Pt6TiSi2 (P-6)

Pt6TiSi2 was modelled from Pt6GeSi2 (P-6; itself made from Pt2Si by substitution) by replacing Ge by Ti.

How was it computed?
The geometry is from r2SCAN (VASP, 500 eV cutoff) under symmetry constraints. Values from the machine-learned potential PET-OMat-S follow a separate relaxation.

Computing times, on virtual CPUs of a shared server
Method | k-points | One run
r2SCAN (VASP) | 6×6×10 | 6.5 min on 1 CPU
SCAN (VASP) | 6×6×10 | 3.9 min on 2 CPUs
PET-OMat-S | n/a | under 1 s on 1 CPU
One run is the wall time to compute the 9-atom cell from scratch, at fixed geometry with those k-points, plus any analysis of its bands, orbitals and charges, which differs between methods.

The density of states is a broadened average over interpolated bands, and can be 20% or more from the value at the Fermi level itself.

Where are the atoms?
The crystal is hexagonal (P-6). Its primitive cell in extended XYZ format, in Å:
9
Lattice="3.3391 -5.7834 0 3.3391 5.7834 0 0 0 3.4944" pbc="T T T"
Si 3.339 1.928 0
Si 0 0 1.747
Ti 3.339 -1.928 0
Pt 5.393 2.217 1.747
Pt 2.563 0.005 1.747
Pt 2.062 3.562 1.747
Pt 0.942 1.549 0
Pt 4.866 0.041 0
Pt 4.21 4.193 0

What is known of its stability?
At 0 K, PET-OMat-S finds no imaginary vibration in a supercell of 72 atoms.

What does the calculation predict?
Property | r2SCAN | PET-OMat-S
Formation energy (eV/atom) | −0.669 | −0.648
Volume per atom (Å³) | 15.00 | 15.19
Bulk modulus (GPa) | n/a | 202
Density of states at E_F (states/eV per atom) | 0.21 | n/a

It has no band gap in r2SCAN, and the states at the Fermi level are mainly Pt d and Ti d.